Relaxed structures: Fe6CoPd5

Films of Fe6CoPd5 with (001) faces were cut to different thicknesses. Each has the bulk's composition, and bare surfaces. Indices refer to the conventional cell of the ordered crystal (Immm). On the tetragonal axes of the simpler crystal in which Co and Pd aren't told apart, (001) is of the type {110}. The in-plane lattice was held at the bulk's, and all atoms relaxed.

Fe6CoPd5 (Immm), spin-polarized, relaxed in r2SCAN:
{"group": "Immm", "cell": {"a": 3.873, "b": 7.22, "c": 11.477}, "sites": [["Co", "2b", 0, 0.5, 0.5], ["Fe", "4g", 0, 0.2385, 0], ["Fe", "8l", 0, 0.2589, 0.3411], ["Pd", "2c", 0, 0, 0.5], ["Pd", "4i", 0, 0, 0.1705], ["Pd", "4j", 0, 0.5, 0.1647]]}

The (001) surface of Fe6CoPd5 (Immm), 5.6 Å film, spin-polarized, relaxed in PBEsol:
12
Lattice="3.7544 0 0 0 7.3035 0 0 0 16.7384" pbc="T T F"
Pd 1.877 0 6.458
Pd 1.877 3.652 6.519
Fe 0 1.918 6.706
Fe 0 5.386 6.706
Pd 0 0 8.369
Fe 1.877 1.854 8.369
Co 0 3.652 8.369
Fe 1.877 5.449 8.369
Fe 0 1.918 10.032
Fe 0 5.386 10.032
Pd 1.877 3.652 10.219
Pd 1.877 0 10.28

The (001) surface of Fe6CoPd5 (Immm), 5.6 Å film, spin-polarized, relaxed in r2SCAN:
12
Lattice="3.8729 0 0 0 7.2198 0 0 0 16.7384" pbc="T T F"
Pd 1.936 0 6.464
Pd 1.936 3.61 6.459
Fe 0 1.915 6.644
Fe 0 5.305 6.644
Pd 0 0 8.369
Fe 1.936 1.865 8.369
Co 0 3.61 8.369
Fe 1.936 5.355 8.369
Fe 0 1.915 10.094
Fe 0 5.305 10.094
Pd 1.936 0 10.275
Pd 1.936 3.61 10.279

The (001) surface of Fe6CoPd5 (Immm), 11.2 Å film, spin-polarized, relaxed in PBEsol:
24
Lattice="3.7544 0 0 0 7.3035 0 0 0 22.3516" pbc="T T F"
Pd 1.877 0 6.455
Pd 1.877 3.652 6.494
Fe 0 1.928 6.735
Fe 0 5.375 6.735
Pd 0 0 8.344
Fe 1.877 1.876 8.361
Co 0 3.652 8.381
Fe 1.877 5.428 8.361
Pd 1.877 0 10.24
Fe 0 1.856 10.186
Pd 1.877 3.652 10.219
Fe 0 5.448 10.186
Pd 0 0 12.133
Pd 0 3.652 12.112
Fe 1.877 1.796 12.166
Fe 1.877 5.508 12.166
Co 1.877 0 13.971
Fe 0 1.776 13.991
Pd 1.877 3.652 14.008
Fe 0 5.527 13.991
Fe 1.877 1.724 15.617
Fe 1.877 5.58 15.617
Pd 0 0 15.858
Pd 0 3.652 15.896

The (001) surface of Fe6CoPd5 (Immm), 11.2 Å film, spin-polarized, relaxed in r2SCAN:
24
Lattice="3.8729 0 0 0 7.2198 0 0 0 22.3516" pbc="T T F"
Pd 1.936 0 6.397
Pd 1.936 3.61 6.361
Fe 0 1.928 6.612
Fe 0 5.292 6.612
Pd 0 0 8.283
Fe 1.936 1.882 8.291
Co 0 3.61 8.326
Fe 1.936 5.337 8.291
Fe 0 1.851 10.145
Fe 0 5.369 10.145
Pd 1.936 0 10.198
Pd 1.936 3.61 10.252
Pd 0 0 12.1
Fe 1.936 1.759 12.207
Pd 0 3.61 12.154
Fe 1.936 5.461 12.207
Co 1.936 0 14.026
Fe 0 1.728 14.06
Pd 1.936 3.61 14.069
Fe 0 5.492 14.06
Fe 1.936 1.682 15.74
Fe 1.936 5.538 15.74
Pd 0 0 15.991
Pd 0 3.61 15.954

The (001) surface of Fe6CoPd5 (Immm), 16.8 Å film, spin-polarized, relaxed in PBEsol:
36
Lattice="3.7544 0 0 0 7.3035 0 0 0 27.9648" pbc="T T F"
Pd 1.877 0 6.459
Pd 1.877 3.652 6.501
Fe 0 1.928 6.735
Fe 0 5.375 6.735
Pd 0 0 8.347
Fe 1.877 1.875 8.363
Co 0 3.652 8.383
Fe 1.877 5.428 8.363
Pd 1.877 0 10.236
Fe 0 1.857 10.196
Pd 1.877 3.652 10.218
Fe 0 5.446 10.196
Pd 0 0 12.124
Pd 0 3.652 12.11
Fe 1.877 1.787 12.177
Fe 1.877 5.516 12.177
Co 1.877 0 13.982
Fe 0 1.764 13.982
Pd 1.877 3.652 13.982
Fe 0 5.54 13.982
Pd 0 0 15.841
Fe 1.877 1.787 15.788
Fe 1.877 5.516 15.788
Pd 0 3.652 15.855
Pd 1.877 0 17.729
Pd 1.877 3.652 17.747
Fe 0 1.857 17.769
Fe 0 5.446 17.769
Pd 0 0 19.618
Fe 1.877 1.875 19.601
Co 0 3.652 19.582
Fe 1.877 5.428 19.601
Fe 0 1.928 21.23
Fe 0 5.375 21.23
Pd 1.877 0 21.506
Pd 1.877 3.652 21.464

The (001) surface of Fe6CoPd5 (Immm), 16.8 Å film, spin-polarized, relaxed in r2SCAN:
36
Lattice="3.8729 0 0 0 7.2198 0 0 0 27.9648" pbc="T T F"
Pd 1.936 0 6.338
Pd 1.936 3.61 6.299
Fe 0 1.927 6.55
Fe 0 5.293 6.55
Pd 0 0 8.225
Fe 1.936 1.883 8.228
Fe 1.936 5.337 8.228
Co 0 3.61 8.27
Pd 1.936 0 10.132
Fe 0 1.853 10.093
Fe 0 5.367 10.093
Pd 1.936 3.61 10.191
Pd 0 0 12.029
Pd 0 3.61 12.09
Fe 1.936 1.746 12.161
Fe 1.936 5.473 12.161
Co 1.936 0 13.982
Fe 0 1.722 13.982
Pd 1.936 3.61 13.982
Fe 0 5.498 13.982
Fe 1.936 1.746 15.803
Fe 1.936 5.473 15.803
Pd 0 0 15.936
Pd 0 3.61 15.875
Pd 1.936 0 17.833
Pd 1.936 3.61 17.773
Fe 0 1.853 17.872
Fe 0 5.367 17.872
Pd 0 0 19.74
Fe 1.936 1.883 19.737
Co 0 3.61 19.695
Fe 1.936 5.337 19.737
Fe 0 1.927 21.415
Fe 0 5.293 21.415
Pd 1.936 0 21.627
Pd 1.936 3.61 21.666
